HfCrNi2B2 (P-62m)

The starting structure is that of TiCrIr2B2 (P-62m), with Ir replaced by Ni, and Ti replaced by Hf.

VASP relaxed the atoms and the lattice in PBE, with PBE PAW potentials (B, Cr_pv, Ni_pv, Hf_pv), a 520 eV cutoff, Gaussian smearing of 0.1 eV and 4×4×8 k-points along the computed cell's own vectors. The spins are collinear and spin–orbit coupling is left out, so no moment has an orbital part. An atom's moment is the part within a sphere round it, so the atoms' moments needn't add up to the cell's. In a test, such moments on V to Ni lay typically 0.2 to 0.4 μB from measured ordered moments.

Computing times, on virtual CPUs of a shared Intel Xeon server
Method | k-points | Work | Runs | Total CPU time
PBE (VASP) | 4×4×8 | 1 cell of 18 atoms, relaxed | 3 | 3.1 h
A total includes any relaxation, mostly from another method's geometry, and further runs for band edges, spin states, other properties or references, whose cells and meshes can differ.

The PBE formation energy is against the pure elements, each relaxed by the same method, and has no fitted corrections. In a test on known compounds, such values lay typically 0.05 eV per atom from measured enthalpies, and over 0.18 in one case of ten. It doesn't show whether the crystal is stable against other compounds.

Property | Method and value
Net spin moment of the 18-atom cell | PBE gives 3.48 μB
Formation energy | PBE gives −0.473 eV/atom
Volume | PBE gives 10.65 Å³ per atom

In PBE the state given has parallel spins, and no gap or one of under 0.1 eV. Its spins started with sizes of 3 μB on Cr and 1.5 μB on Ni. The crystal was first relaxed from a start with parallel spins, and one other pattern of signs was then tried at that geometry. That ended with much the same moments as the first. An order that wasn't tried may lie lower. The relaxation kept the symmetry of the atoms and their starting spins. Any distortions of under 0.02 Å were then averaged out.

The crystal is hexagonal, P-62m (No. 189), with a = 8.353 Å, c = 3.174 Å. These and the sites are of the conventional cell, and the computed one has 18 atoms.

Element | Site | Position | Spin moment in PBE (μB)
B | 1b | 0, 0, 1/2 | −0.05
B | 3g | 0, 0.2061, 1/2 | −0.05
B | 2c | 1/3, 2/3, 0 | 0.00
Cr | 3f | 0, 0.8191, 0 | 1.19
Ni | 6k | 0.2760, 0.4671, 1/2 | 0.02
Hf | 3f | 0, 0.4274, 0 | −0.02